Relaxed structures: In2SeS

In In2SeS, every In atom was replaced by Al or Ga. Each began in the structure of In2SeS, and the atoms and the lattice relaxed within its symmetry.

In2SeS (Pmn21), relaxed in LAK (VASP):
{"group": "Pmn2_1", "cell": {"a": 4.11, "b": 5.247, "c": 10.846}, "sites": [["In", "2a", 0, 0.1461, 0.8777], ["In", "2a", 0, 0.3822, 0.1171], ["S", "2a", 0, 0.3343, 0.6612], ["Se", "2a", 0, 0.1747, 0.344]]}

Al2SeS (Pmn21), relaxed in PBE (Quantum ESPRESSO):
{"group": "Pmn2_1", "cell": {"a": 3.75, "b": 5.813, "c": 9.362}, "sites": [["Al", "2a", 0, 0.1867, 0.8664], ["Al", "2a", 0, 0.3381, 0.1267], ["S", "2a", 0, 0.434, 0.671], ["Se", "2a", 0, 0.0763, 0.3359]]}

Al2SeS (Pmn21), relaxed in LAK (VASP):
{"group": "Pmn2_1", "cell": {"a": 3.76, "b": 5.747, "c": 9.343}, "sites": [["Al", "2a", 0, 0.182, 0.867], ["Al", "2a", 0, 0.3444, 0.1264], ["S", "2a", 0, 0.4318, 0.6727], ["Se", "2a", 0, 0.078, 0.3339]]}

Ga2SeS (Pmn21), relaxed in PBE (Quantum ESPRESSO):
{"group": "Pmn2_1", "cell": {"a": 3.795, "b": 5.789, "c": 9.286}, "sites": [["Ga", "2a", 0, 0.1911, 0.8692], ["Ga", "2a", 0, 0.3303, 0.1232], ["S", "2a", 0, 0.4341, 0.6666], ["Se", "2a", 0, 0.0766, 0.341]]}
